Computed properties of Ir4Bi3SbSe4 (R3)

This crystal was built from IrBiSe (P213) by replacing 25% of the Bi by Sb in an ordered pattern.

How was it computed?
We optimised the atoms and lattice with plane-wave HSE06 in VASP, keeping the symmetry. For comparison we relaxed it with r2SCAN (VASP) and the machine-learned potential PET-MAD-S 1.6.

Computing times, on virtual CPUs of a shared Intel Xeon server
Method | k-points | One run
HSE06 (VASP) | 2×2×2 | 6.2 min on 6 CPUs
r2SCAN (VASP) | 4×4×4 | 3.6 min on 1 CPU
TASK (VASP) | 4×4×4 | 3.1 min on 1 CPU
HSEsol (VASP) | 2×2×2 | 4.7 min on 4 CPUs
PET-MAD-S 1.6 | n/a | under 1 s on 1 CPU
One run is the wall time to compute the 12-atom cell from scratch, at fixed geometry with those k-points, plus any analysis of its bands, orbitals and charges, which differs between methods. Semilocal runs correct the energies, forces and stresses of HSE06 (VASP) for a coarse k-mesh, and a single run's time leaves them out.

Spin-orbit coupling is left out of the properties listed below, though the crystal holds Bi, Ir and Sb. Optical values are for the mean permittivity over polarisations, from direct transitions, broadened by 0.1 eV or more, and lack excitons, local fields and phonons. They have a k-mesh of their own (6×6×6), which can leave them a few per cent off. For HSE06 they come from its own bands, often on a coarser mesh. The onset of absorption is not the band gap. In tests on known crystals, it was typically 23% too low in PBEsol and 8% too low in r2SCAN, but 9% too high with the hybrid HSE06. The HSE06 k-mesh is coarse, which can put its gap about 0.1 eV off.

Where are the atoms?
{"space_group": "R3 (No. 146, hexagonal axes)", "abc_angstrom": [8.848, 8.848, 10.941], "angles": [90, 90, 120], "sites": [["Se", "3a", 0, 0, 0.6173], ["Se", "9b", 0.2511, 0.2458, 0.1266], ["Ir", "3a", 0, 0, 0.0129], ["Ir", "9b", 0.1815, 0.3347, 0.3296], ["Sb", "3a", 0, 0, 0.374], ["Bi", "9b", 0.4186, 0.0798, 0.209]]}

What does the calculation predict?
Property | HSE06 | r2SCAN | PET-MAD-S 1.6
Band gap (eV) | 1.31 | 0.84 | n/a
Formation energy (eV/atom) | −0.490 | −0.381 | −0.376
Volume per atom (Å³) | 20.61 | 21.04 | 21.09
Onset of strong absorption (10 per μm), in eV | 2.00 | 1.50 | n/a
Reflectance at 589 nm (%) | 45.9 | 53.1 | n/a

In HSE06 the gap is indirect.

What is known of its stability?
At 0 K, PET-MAD-S 1.6 finds no imaginary vibration at the zone centre. Its HSE06 energy of mixing from IrBiSe and IrSbSe in the P213 structure is +4 meV/atom.